Sc3FeSn (Pm-3m)

This crystal was derived from La3FeSn (P4mm) by replacing La by Sc.

We optimised the atoms and lattice with plane-wave r2SCAN in VASP, keeping the symmetry. For comparison we relaxed it with PBEsol (VASP) and the machine-learned potential PET-OMat-S.

Computing times, on virtual CPUs of a shared Intel Xeon server
Method | k-points | One run
r2SCAN (VASP) | 8×8×8 | not given
r2SCAN (GPAW) | 8×8×8 | 11 min on 4 CPUs
PBEsol (VASP) | 8×8×8 | not given
LAK (VASP) | 8×8×8 | not given
PET-OMat-S | n/a | under 1 s on 1 CPU
PBEsol+DMFT (w2dynamics) | 8×8×8 | not given
One run is the wall time to compute the 5-atom cell from scratch, at fixed geometry with those k-points, plus any analysis of its bands, orbitals and charges, which differs between methods. DMFT's k-points and times are for primitive cells, which can have fewer atoms, and one run covers its bands and all the iterations of its loop.

A machine-learned potential finds that this structure, once disturbed, distorts and gains at least 119 meV per atom. The properties listed below are for a state with no moment on Fe. The density of states is a broadened average over interpolated bands, and can be 20% or more from the value at the Fermi level itself.

The crystal is cubic (Pm-3m). Its primitive cell in POSCAR format:
Sc3FeSn
1.0
4.7768 0 0
0 4.7768 0
0 0 4.7768
Fe Sn Sc
1 1 3
Direct
0 0 0.4844
0.5 0.5 0.9844
0 0 0.9844
0.5 0 0.4844
0 0.5 0.4844

Method | Formation energy (eV/atom) | Volume per atom (Å³) | Bulk modulus (GPa) | Density of states at E_F (states/eV per atom)
r2SCAN | −0.101 | 21.80 | n/a | 0.69
PBEsol | −0.221 | 21.16 | n/a | 0.72
PET-OMat-S | −0.165 | 22.02 | 65 | n/a

It has no band gap in r2SCAN. The hybrid HSE06 in the program VASP has no result, as it failed a test of convergence. The hybrid M06-SX in the program VASP has no result, as it failed a test of convergence. Dynamical mean-field theory (PBEsol+DMFT in w2dynamics; U = 6.6 eV and J = 0.82 eV on Fe d) describes the paramagnet at 600 K. Such results depend on U and J. The paramagnet is a Fermi liquid. It has a mass enhancement of 1.1 and no large unscreened d moment.

At 0 K, PET-OMat-S finds it unstable, with imaginary vibration in a supercell of 40 atoms (down to 56i cm⁻¹).